Relaxed structures: AuI

In AuI, every Au atom was replaced by Cu, Ag, In or Hg. Each began in the structure of AuI, and the atoms and the lattice relaxed within its symmetry.

AuI (Cmme), relaxed in rVV10 (our DFT code):
{"group": "Cmme", "cell": {"a": 5.902, "b": 6.272, "c": 7.153}, "sites": [["Au", "4f", 0.25, 0.25, 0.5], ["I", "4g", 0, 0.25, 0.186]]}

AuI (Cmme), relaxed in optB86b-vdW (VASP):
{"group": "Cmme", "cell": {"a": 5.815, "b": 6.133, "c": 7.21}, "sites": [["Au", "4f", 0.25, 0.25, 0.5], ["I", "4g", 0, 0.25, 0.1921]]}

AuI (Cmme), relaxed in HSE06+D3(BJ) (our DFT code):
{"group": "Cmme", "cell": {"a": 5.863, "b": 6.185, "c": 6.867}, "sites": [["Au", "4f", 0.25, 0.25, 0.5], ["I", "4g", 0, 0.25, 0.1859]]}

AuI (Cmme), relaxed in optB88-vdW (CP2K):
{"group": "Cmme", "cell": {"a": 5.857, "b": 6.186, "c": 7.358}, "sites": [["Au", "4f", 0.25, 0.25, 0.5], ["I", "4g", 0, 0.25, 0.1929]]}

CuI (Cmme), unstable to distortion according to a learned potential, relaxed in rVV10 (our DFT code):
{"group": "Cmme", "cell": {"a": 5.25, "b": 7.016, "c": 6.687}, "sites": [["Cu", "4d", 0, 0, 0.5], ["I", "4g", 0, 0.25, 0.232]]}

CuI (Cmme), unstable to distortion according to a learned potential, relaxed in r2SCAN+D3(BJ) (our DFT code):
{"group": "Cmme", "cell": {"a": 5.079, "b": 6.935, "c": 6.813}, "sites": [["Cu", "4d", 0, 0, 0.5], ["I", "4g", 0, 0.25, 0.2412]]}

CuI (Cmme), unstable to distortion according to a learned potential, relaxed in HSE06+D3(BJ) (our DFT code):
{"group": "Cmme", "cell": {"a": 5.249, "b": 6.68, "c": 6.55}, "sites": [["Cu", "4d", 0, 0, 0.5], ["I", "4g", 0, 0.25, 0.2249]]}

AgI (Cmme), unstable to distortion according to a learned potential, relaxed in rVV10 (our DFT code):
{"group": "Cmme", "cell": {"a": 5.988, "b": 6.586, "c": 7.006}, "sites": [["Ag", "4d", 0, 0, 0.5], ["I", "4g", 0, 0.25, 0.1942]]}

AgI (Cmme), unstable to distortion according to a learned potential, relaxed in HSE06+D3(BJ) (our DFT code):
{"group": "Cmme", "cell": {"a": 5.937, "b": 6.596, "c": 6.733}, "sites": [["Ag", "4d", 0, 0, 0.5], ["I", "4g", 0, 0.25, 0.1937]]}

InI (Cmme), unstable to distortion according to a learned potential, relaxed in rVV10 (our DFT code):
{"group": "Cmme", "cell": {"a": 6.057, "b": 6.494, "c": 7.875}, "sites": [["I", "4g", 0, 0.25, 0.1522], ["In", "4d", 0, 0, 0.5]]}

HgI (Cmme), unstable to distortion according to a learned potential, relaxed in rVV10 (our DFT code):
{"group": "Cmme", "cell": {"a": 5.741, "b": 6.897, "c": 7.598}, "sites": [["Hg", "4d", 0, 0, 0.5], ["I", "4g", 0, 0.25, 0.1588]]}

HgI (Cmme), unstable to distortion according to a learned potential, relaxed in optB86b-vdW (VASP):
{"group": "Cmme", "cell": {"a": 5.653, "b": 6.916, "c": 7.544}, "sites": [["Hg", "4d", 0, 0, 0.5], ["I", "4g", 0, 0.25, 0.1641]]}

HgI (Cmme), unstable to distortion according to a learned potential, relaxed in r2SCAN+D3(BJ) (our DFT code) (doubtful: it relaxed to a cell whose proportions differ from the given one's by over 8%):
{"group": "Cmme", "cell": {"a": 5.513, "b": 7.359, "c": 7.556}, "sites": [["Hg", "4d", 0, 0, 0.5], ["I", "4g", 0, 0.25, 0.1775]]}

HgI (Cmme), unstable to distortion according to a learned potential, relaxed in HSE06+D3(BJ) (our DFT code):
{"group": "Cmme", "cell": {"a": 5.52, "b": 7.113, "c": 7.36}, "sites": [["Hg", "4d", 0, 0, 0.5], ["I", "4g", 0, 0.25, 0.1687]]}

HgI (Cmme), unstable to distortion according to a learned potential, relaxed in optB88-vdW (CP2K):
{"group": "Cmme", "cell": {"a": 5.739, "b": 7.319, "c": 7.607}, "sites": [["Hg", "4d", 0, 0, 0.5], ["I", "4g", 0, 0.25, 0.1693]]}
